Relaxed structures: Mn3Co6Ga2Sn

A uniaxial stress strained Mn3Co6Ga2Sn along [0001]. Positive strain is tensile. Indices refer to the conventional cell of the ordered crystal (P-3m1). On the cubic axes of the simpler crystal in which Ga and Sn aren't told apart, [0001] is of the type <111>. The atoms and the rest of the lattice relaxed, so that the only stress is the imposed one.

Mn3Co6Ga2Sn (P-3m1), -1.2% uniaxial strain along [0001], spin-polarized, relaxed in PBEsol (VASP):
{"group": "P-3m1", "cell": {"a": 4.055, "c": 9.825}, "sites": [["Co", "2c", 0, 0, 0.2578], ["Co", "2d", "1/3", "2/3", 0.0917], ["Co", "2d", "1/3", "2/3", 0.5825], ["Ga", "2d", "1/3", "2/3", 0.3376], ["Mn", "1b", 0, 0, 0.5], ["Mn", "2d", "1/3", "2/3", 0.826], ["Sn", "1a", 0, 0, 0]]}

Mn3Co6Ga2Sn (P-3m1), -2.4% uniaxial strain along [0001], spin-polarized, relaxed in PBEsol (VASP):
{"group": "P-3m1", "cell": {"a": 4.066, "c": 9.705}, "sites": [["Co", "2c", 0, 0, 0.2579], ["Co", "2d", "1/3", "2/3", 0.0908], ["Co", "2d", "1/3", "2/3", 0.5828], ["Ga", "2d", "1/3", "2/3", 0.3373], ["Mn", "1b", 0, 0, 0.5], ["Mn", "2d", "1/3", "2/3", 0.8266], ["Sn", "1a", 0, 0, 0]]}

Mn3Co6Ga2Sn (P-3m1), -3.6% uniaxial strain along [0001], spin-polarized, relaxed in PBEsol (VASP):
{"group": "P-3m1", "cell": {"a": 4.077, "c": 9.586}, "sites": [["Co", "2c", 0, 0, 0.258], ["Co", "2d", "1/3", "2/3", 0.0901], ["Co", "2d", "1/3", "2/3", 0.5831], ["Ga", "2d", "1/3", "2/3", 0.3371], ["Mn", "1b", 0, 0, 0.5], ["Mn", "2d", "1/3", "2/3", 0.8272], ["Sn", "1a", 0, 0, 0]]}

Mn3Co6Ga2Sn (P-3m1), -3.6% uniaxial strain along [0001], other dimensions held, spin-polarized, relaxed in PBEsol (VASP):
{"group": "P-3m1", "cell": {"a": 4.044, "c": 9.586}, "sites": [["Co", "2c", 0, 0, 0.2579], ["Co", "2d", "1/3", "2/3", 0.0904], ["Co", "2d", "1/3", "2/3", 0.583], ["Ga", "2d", "1/3", "2/3", 0.3372], ["Mn", "1b", 0, 0, 0.5], ["Mn", "2d", "1/3", "2/3", 0.827], ["Sn", "1a", 0, 0, 0]]}
